Trigonal HfMo2Si2C5 from first principles

HfMo2Si2C5 was modelled from TaMo2Si2C5 (P3m1; itself made from SiC by substitution) by replacing Ta by Hf.

r2SCAN: meta-GGA DFT (VASP), gave the structure
PBEsol: plane-wave DFT (VASP), relaxed for itself
PET-OMAD-S: machine-learned potential, relaxed for itself

Computing times, on virtual CPUs of a shared Intel Xeon server
Method | k-points | One run
r2SCAN (VASP) | 12×12×3 | not given
r2SCAN (GPAW) | 12×12×3 | 2.3 min on 8 CPUs
PBEsol (VASP) | 12×12×3 | not given
revTPSS (VASP) | 12×12×3 | not given
OFR2 (VASP) | 12×12×3 | not given
HSE06 (VASP) | 12×12×4 | not given
PET-OMAD-S | n/a | under 1 s on 1 CPU
PBEsol+DMFT (w2dynamics) | 14×14×4 | not given
One run is the wall time to compute the 10-atom cell from scratch, at fixed geometry with those k-points, plus any analysis of its bands, orbitals and charges, which differs between methods. HSE06 (VASP) takes its exact exchange from every second k-point along each axis. DMFT's k-points and times are for primitive cells, which can have fewer atoms, and one run covers its bands and all the iterations of its loop.

The formation energy's elemental references include diamond-cubic C. The density of states is a broadened average over interpolated bands, and can be 20% or more from the value at the Fermi level itself.

data_HfMo2Si2C5
_symmetry_space_group_name_H-M 'P3m1'
_symmetry_Int_Tables_number 156
_cell_length_a 3.341
_cell_length_b 3.341
_cell_length_c 12.88
_cell_angle_alpha 90
_cell_angle_beta 90
_cell_angle_gamma 120
loop_
_atom_site_label
_atom_site_fract_x
_atom_site_fract_y
_atom_site_fract_z
C1 0 0 0.9826
C2 0.6667 0.3333 0.3403
C3 0.3333 0.6667 0.1488
C4 0 0 0.533
C5 0.3333 0.6667 0.7734
Si1 0 0 0.3861
Si2 0.6667 0.3333 0.1919
Mo1 0 0 0.8176
Mo2 0.3333 0.6667 0.9769
Hf1 0.3333 0.6667 0.5995

Property | Method and value
Formation energy (eV/atom) | r2SCAN gives 0.011, PBEsol gives 0.107, PET-OMAD-S gives 0.134
Volume per atom (Å³) | r2SCAN gives 12.45, PBEsol gives 12.30, PET-OMAD-S gives 12.37
Bulk modulus (GPa) | PET-OMAD-S gives 195
Density of states at E_F (states/eV per atom) | r2SCAN gives 0.18, PBEsol gives 0.22

It has no band gap in r2SCAN, and the states at the Fermi level are mainly Mo d. Dynamical mean-field theory (PBEsol+DMFT in w2dynamics; U = 3.2 eV and J = 0.53 eV on Mo d) describes the paramagnet at 600 K. Such results depend on U and J. The paramagnet is a Fermi liquid. It has a mass enhancement of 1.1 and no large unscreened d moment.

At 0 K, PET-OMAD-S finds no imaginary vibration in a supercell of 40 atoms.